Relaxed structures: MgLaPdSi2

One point defect at a time was put into MgLaPdSi2: Mg-on-Pd antisite; H interstitial. The perfect cell has 25 atoms. Its lattice was held, and the atoms relaxed.

MgLaPdSi2 (I-4m2), relaxed in PBEsol:
{"group": "I-4m2", "cell": {"a": 4.175, "c": 10.788}, "sites": [["La", "2a", 0, 0, 0], ["Mg", "2d", 0, 0.5, 0.75], ["Pd", "2c", 0, 0.5, 0.25], ["Si", "4e", 0, 0, 0.3903]]}

A neutral Mg-on-Pd antisite in MgLaPdSi2 (I-4m2), 25-atom cell, relaxed in r2SCAN:
{"group": "I-4", "cell": {"a": 9.445, "c": 10.838}, "sites": [["La", "2d", 0, 0.5, 0.75], ["La", "8g", 0.0991, 0.2007, 0.2485], ["Mg", "2a", 0, 0, 0], ["Mg", "2b", 0, 0, 0.5], ["Mg", "8g", 0.1017, 0.6935, 0.4998], ["Pd", "8g", 0.1002, 0.7001, 0.0008], ["Si", "4f", 0, 0.5, 0.1417], ["Si", "8g", 0.0996, 0.1989, 0.8613], ["Si", "8g", 0.1035, 0.2077, 0.6422]]}

A neutral Mg-on-Pd antisite in MgLaPdSi2 (I-4m2), 25-atom cell, relaxed in PBEsol:
{"group": "I-4", "cell": {"a": 9.335, "c": 10.788}, "sites": [["La", "2a", 0, 0, 0], ["La", "8g", 0.0988, 0.7003, 0.4988], ["Mg", "2c", 0, 0.5, 0.25], ["Mg", "2d", 0, 0.5, 0.75], ["Mg", "8g", 0.1013, 0.1944, 0.7496], ["Pd", "8g", 0.0998, 0.2001, 0.2509], ["Si", "4e", 0, 0, 0.3917], ["Si", "8g", 0.0998, 0.699, 0.1114], ["Si", "8g", 0.1042, 0.709, 0.8929]]}
